Relaxed structures: NiCo2Ge2

In NiCo2Ge2 at 5 GPa, every Co atom was replaced by Ru, Ir or Pt. Each began in the structure of NiCo2Ge2, and the atoms and the lattice relaxed at 5 GPa within its symmetry.

NiCo2Ge2 (P4/mbm), at 5 GPa, relaxed in GAM (VASP):
{"group": "P4/mbm", "cell": {"a": 6.595, "c": 2.682}, "sites": [["Co", "4g", 0.1451, 0.6451, 0], ["Ge", "4h", 0.1523, 0.3477, 0.5], ["Ni", "2b", 0, 0, 0.5]]}

NiRu2Ge2 (P4/mbm), at 5 GPa, relaxed in r2SCAN (VASP):
{"group": "P4/mbm", "cell": {"a": 6.829, "c": 2.902}, "sites": [["Ge", "4h", 0.1504, 0.3496, 0.5], ["Ni", "2b", 0, 0, 0.5], ["Ru", "4g", 0.1493, 0.6493, 0]]}

NiRu2Ge2 (P4/mbm), at 5 GPa, relaxed in PBEsol (VASP):
{"group": "P4/mbm", "cell": {"a": 6.808, "c": 2.888}, "sites": [["Ge", "4h", 0.1507, 0.3493, 0.5], ["Ni", "2b", 0, 0, 0.5], ["Ru", "4g", 0.1491, 0.6491, 0]]}

NiRu2Ge2 (P4/mbm), at 5 GPa, relaxed in GAM (VASP):
{"group": "P4/mbm", "cell": {"a": 6.809, "c": 2.912}, "sites": [["Ge", "4h", 0.1453, 0.3547, 0.5], ["Ni", "2b", 0, 0, 0.5], ["Ru", "4g", 0.1531, 0.6531, 0]]}

NiIr2Ge2 (P4/mbm), at 5 GPa, relaxed in r2SCAN (VASP):
{"group": "P4/mbm", "cell": {"a": 7.048, "c": 2.827}, "sites": [["Ge", "4h", 0.1551, 0.3449, 0.5], ["Ir", "4g", 0.1444, 0.6444, 0], ["Ni", "2b", 0, 0, 0.5]]}

NiIr2Ge2 (P4/mbm), at 5 GPa, relaxed in PBEsol (VASP):
{"group": "P4/mbm", "cell": {"a": 7.024, "c": 2.819}, "sites": [["Ge", "4h", 0.1552, 0.3448, 0.5], ["Ir", "4g", 0.1444, 0.6444, 0], ["Ni", "2b", 0, 0, 0.5]]}

NiIr2Ge2 (P4/mbm), at 5 GPa, relaxed in GAM (VASP):
{"group": "P4/mbm", "cell": {"a": 7.032, "c": 2.833}, "sites": [["Ge", "4h", 0.1514, 0.3487, 0.5], ["Ir", "4g", 0.1471, 0.6471, 0], ["Ni", "2b", 0, 0, 0.5]]}

NiPt2Ge2 (P4/mbm), at 5 GPa, relaxed in r2SCAN (VASP) (doubtful):
{"group": "P4/mbm", "cell": {"a": 6.497, "c": 3.44}, "sites": [["Ge", "4h", 0.1517, 0.3483, 0.5], ["Ni", "2b", 0, 0, 0.5], ["Pt", "4g", 0.1512, 0.6512, 0]]}

NiPt2Ge2 (P4/mbm), at 5 GPa, relaxed in PBEsol (VASP):
{"group": "P4/mbm", "cell": {"a": 6.499, "c": 3.397}, "sites": [["Ge", "4h", 0.1522, 0.3478, 0.5], ["Ni", "2b", 0, 0, 0.5], ["Pt", "4g", 0.1504, 0.6504, 0]]}

NiPt2Ge2 (P4/mbm), at 5 GPa, relaxed in GAM (VASP) (doubtful: it relaxed to a cell whose proportions differ from the given one's by over 8%):
{"group": "P4/mbm", "cell": {"a": 6.269, "c": 3.658}, "sites": [["Ge", "4h", 0.1432, 0.3568, 0.5], ["Ni", "2b", 0, 0, 0.5], ["Pt", "4g", 0.1636, 0.6636, 0]]}
